Relaxed structures: Au9HgSn2

Films of Au9HgSn2 with (100) faces were cut to different thicknesses. Each has the bulk's composition, and bare surfaces. Indices refer to the conventional cell of the ordered crystal (C2). The in-plane lattice was held at the bulk's, and all atoms relaxed.

The (100) surface of Au9HgSn2 (C2), 4.4 Å film, relaxed in PBE:
12
Lattice="5.2645 0 0 0 10.0583 0 0 0 17.1435" pbc="T T F"
Au 3.797 1.796 7.06
Au 4.841 4.309 7.209
Au 2.687 9.356 7.214
Sn 3.568 6.756 7.427
Au 1.042 1.254 8.383
Hg 2.216 3.713 8.572
Au 0.135 8.742 8.572
Au 1.042 6.173 8.76
Sn 3.568 0.671 9.717
Au 4.841 3.118 9.934
Au 2.687 8.129 9.93
Au 3.797 5.631 10.083

The (100) surface of Au9HgSn2 (C2), 4.4 Å film, relaxed in r2SCAN:
12
Lattice="5.219 0 0 0 9.9282 0 0 0 17.1435" pbc="T T F"
Au 3.84 1.705 7.177
Au 4.788 4.234 7.197
Au 2.605 9.218 7.249
Sn 3.53 6.662 7.324
Au 1.073 1.211 8.544
Hg 2.205 3.665 8.572
Au 1.073 6.119 8.599
Au 0.046 8.629 8.572
Sn 3.53 0.669 9.819
Au 4.788 3.097 9.947
Au 2.605 8.041 9.894
Au 3.84 5.626 9.967

The (100) surface of Au9HgSn2 (C2), 8.7 Å film, relaxed in PBE:
24
Lattice="5.2645 0 0 0 10.0583 0 0 0 21.5128" pbc="T T F"
Sn 3.913 6.834 6.711
Hg 2.045 3.319 7.2
Au 4.706 4.169 7.498
Au 2.586 9.148 7.603
Au 1.302 6.305 7.747
Au 4.067 1.448 7.899
Au 5.22 8.859 8.272
Au 1.334 1.139 9.193
Au 3.675 5.948 9.47
Au 4.834 3.16 10.238
Au 2.062 8.211 10.276
Sn 1.106 5.538 10.716
Sn 3.738 0.572 10.796
Au 4.695 7.958 11.236
Au 2.202 2.95 11.275
Au 1.042 0.163 12.043
Au 3.967 4.972 12.32
Au 2.588 7.31 13.241
Au 1.435 4.663 13.614
Au 3.934 9.864 13.766
Au 5.219 7.021 13.909
Au 2.074 1.942 14.015
Hg 4.677 2.791 14.312
Sn 1.281 9.335 14.802

The (100) surface of Au9HgSn2 (C2), 8.7 Å film, relaxed in r2SCAN:
24
Lattice="5.219 0 0 0 9.9282 0 0 0 21.5128" pbc="T T F"
Sn 4.032 6.712 6.814
Hg 2.186 3.365 7.229
Au 1.403 6.239 7.499
Au 2.621 8.937 7.708
Au 4.828 4.08 7.799
Au 4.08 1.392 7.911
Au 0.022 8.794 8.265
Au 1.446 1.2 9.041
Au 3.302 5.705 9.526
Sn 0.65 5.478 10.382
Au 1.897 8.042 10.44
Au 4.848 2.725 10.49
Au 2.238 3.307 11.023
Sn 3.26 0.554 11.131
Au 4.507 7.918 11.072
Au 0.692 0.326 11.987
Au 4.056 4.832 12.472
Au 2.631 7.166 13.248
Au 1.471 4.64 13.602
Au 2.218 1.952 13.714
Au 0.012 7.023 13.805
Au 4.012 9.721 14.014
Hg 4.795 2.667 14.284
Sn 1.422 9.248 14.698

The (100) surface of Au9HgSn2 (C2), 13.1 Å film, relaxed in PBE:
36
Lattice="5.2645 0 0 0 10.0583 0 0 0 25.8821" pbc="T T F"
Sn 3.823 6.956 6.714
Hg 2.065 3.185 7.148
Au 4.761 4.343 7.361
Au 4.427 1.641 7.539
Au 0.183 9.002 7.824
Au 2.818 9.435 7.756
Au 1.317 6.383 7.894
Au 1.248 1.133 9.377
Au 3.787 6.052 9.467
Au 4.699 3.233 10.083
Au 1.944 8.172 10.17
Sn 3.82 0.43 10.463
Sn 1.136 5.445 10.749
Au 2.199 2.778 11.496
Au 4.659 7.888 11.548
Au 1.192 0.054 12.204
Au 3.789 5.079 12.267
Hg 4.848 2.397 12.941
Au 2.074 7.427 12.941
Au 3.789 9.774 13.615
Au 1.192 4.741 13.678
Au 4.659 6.965 14.334
Au 2.199 2.017 14.386
Sn 1.136 9.409 15.133
Sn 3.82 4.365 15.419
Au 1.944 6.681 15.712
Au 4.699 1.562 15.799
Au 3.787 8.801 16.415
Au 1.248 3.662 16.505
Au 1.317 8.47 17.988
Au 2.818 5.418 18.126
Au 0.183 5.851 18.059
Au 4.427 3.154 18.343
Au 4.761 0.452 18.521
Hg 2.065 1.61 18.734
Sn 3.823 7.898 19.168

The (100) surface of Au9HgSn2 (C2), 13.1 Å film, relaxed in r2SCAN:
36
Lattice="5.219 0 0 0 9.9282 0 0 0 25.8821" pbc="T T F"
Sn 3.799 6.82 6.739
Hg 2.049 3.137 7.257
Au 4.72 4.26 7.405
Au 4.368 1.588 7.6
Au 0.186 8.839 7.799
Au 2.798 9.261 7.789
Au 1.333 6.258 7.94
Au 1.215 1.047 9.398
Au 3.76 5.96 9.493
Au 4.7 3.171 10.111
Au 1.935 8.062 10.2
Sn 3.754 0.434 10.491
Sn 1.11 5.392 10.77
Au 2.181 2.742 11.473
Au 4.619 7.817 11.55
Au 1.186 0.073 12.237
Au 3.755 5.022 12.255
Hg 4.785 2.366 12.941
Au 2.048 7.331 12.941
Au 1.186 4.66 13.645
Au 3.755 9.639 13.627
Au 4.619 6.844 14.332
Au 2.181 1.991 14.409
Sn 1.11 9.269 15.112
Sn 3.754 4.299 15.391
Au 1.935 6.599 15.682
Au 4.7 1.562 15.771
Au 3.76 8.701 16.389
Au 1.215 3.686 16.484
Au 1.333 8.403 17.942
Au 2.798 5.4 18.093
Au 0.186 5.822 18.083
Au 4.368 3.145 18.283
Au 4.72 0.473 18.477
Hg 2.049 1.596 18.625
Sn 3.799 7.841 19.143
